RbCdInI5Br (P1)

This crystal was modelled from RbCdInBr6 (P312) by replacing 83.3% of the Br by I in an ordered pattern.

r2SCAN: meta-GGA DFT (VASP), gave the structure
HSE06: hybrid DFT (VASP), relaxed for itself
PBEsol: plane-wave DFT (VASP), relaxed for itself

Computing times, on virtual CPUs of a shared Intel Xeon server
Method | k-points | One run
r2SCAN (VASP) | 4×4×3 | 5.7 min on 2 CPUs
PBEsol (VASP) | 4×4×3 | 4.4 min on 1 CPU
LAK (VASP) | 4×4×3 | 13 min on 2 CPUs
HSE06 (VASP) | 2×2×2 | 3.7 min on 16 CPUs
One run is the wall time to compute the 9-atom cell from scratch, at fixed geometry with those k-points, plus any analysis of its bands, orbitals and charges, which differs between methods. Semilocal runs correct the energies, forces and stresses of HSE06 (VASP) for a coarse k-mesh, and a single run's time leaves them out.

Spin-orbit coupling is left out of the properties listed below, though the crystal holds I. The formation energy's elemental references include the Br2 molecule and the I2 molecule. The HSE06 k-mesh is coarse, which can put its gap about 0.05 eV off.

The crystal is triclinic (P1). Its primitive cell in extended XYZ format, in Å:
9
Lattice="7.4764 0.1073 -0.1149 -3.6453 6.5352 -0.1256 -0.1241 -0.228 8.065" pbc="T T T"
I 2.584 0.014 5.638
I -1.347 2.167 5.616
I 2.454 4.168 5.568
I 5.051 3.969 2.048
I 0.9 6.436 2.033
Br 1.422 2.361 2.389
Rb 0.103 0.172 0.208
Cd -0.03 4.26 3.909
In 3.69 2.11 3.891

At 0 K, PBEsol finds no imaginary vibration at the zone centre, though the machine-learned potential MACE-MPA-0+D3(BJ) finds a vibration that is very soft or unstable.

Band gap (eV): r2SCAN gives 2.18, HSE06 gives 2.78, PBEsol gives 1.78
Formation energy (eV/atom): r2SCAN gives −1.102, HSE06 gives −0.991, PBEsol gives −0.964
Volume per atom (Å³): r2SCAN gives 44.09, HSE06 gives 44.92, PBEsol gives 42.71
Mean static permittivity: PBEsol gives 8.5
Bulk modulus (GPa): r2SCAN gives 12, PBEsol gives 11
Harmonic-mean electron mass (m_e): r2SCAN gives 0.650, HSE06 gives 0.570, PBEsol gives 0.504

In r2SCAN the gap is nearly direct; the valence edge is mainly I p; the conduction edge is mainly In s and I p.